Computed properties of Mn4Ga2GeC (P-3m1)

Mn4Ga2GeC was built from Ti2GaC (P63/mmc) by making a 1 + 1 superlattice of C and Ge (0001) planes, then replacing Ti by Mn.

Method
The geometry is from r2SCAN (VASP, 520 eV cutoff) under symmetry constraints. Single-point runs followed with rMS-RPBEl (VASP). Values from PBEsol (VASP) and the machine-learned potential SevenNet-l3i5 follow a separate relaxation.

Computing times, on virtual CPUs of a shared AMD EPYC server
Method | k-points | One run
r2SCAN (VASP) | 14×14×3 | not given
r2SCAN (GPAW) | 14×14×3 | 3.1 min on 8 CPUs
PBEsol (VASP) | 14×14×3 | not given
rMS-RPBEl (VASP) | 14×14×3 | not given
SevenNet-l3i5 | n/a | under 1 s on 1 CPU
One run is the wall time to compute the 8-atom cell from scratch, at fixed geometry with those k-points, plus any analysis of its bands, orbitals and charges, which differs between methods.

r2SCAN tends to overstate a metal's moments. The formation energy's elemental references include diamond-cubic C and antiferromagnetic fcc Mn. rMS-RPBEl is a regularised meta-GGA “made simple”, meant for molecules on metals. The density of states is a broadened average over interpolated bands, and can be 20% or more from the value at the Fermi level itself. The spins were started parallel, and another order may lie lower.

Structure
The crystal is trigonal, P-3m1 (No. 164), with a = 2.896 Å, c = 14.574 Å. Its sites are Ge 1a (0, 0, 0); C 1b (0, 0, 1/2); Mn 2d (2/3, 1/3, 0.4262), 2d (2/3, 1/3, 0.1429); Ga 2d (1/3, 2/3, 0.2838).

Stability
At 0 K, SevenNet-l3i5 finds it unstable, with imaginary vibration in a supercell of 32 atoms (down to 120i cm⁻¹).

Properties
Property | r2SCAN | PBEsol | SevenNet-l3i5 | rMS-RPBEl
Formation energy (eV/atom) | −0.128 | −0.105 | −0.077 | n/a
Spin moment per atom (μB) | 1.49 | 1.07 | n/a | 1.41
Volume per atom (Å³) | 13.24 | 12.09 | 12.51 | n/a
Bulk modulus (GPa) | n/a | n/a | 90 | n/a
Density of states at E_F (states/eV per atom) | 0.49 | 0.70 | n/a | 0.56

It has no band gap in r2SCAN, and the states at the Fermi level are mainly Mn d.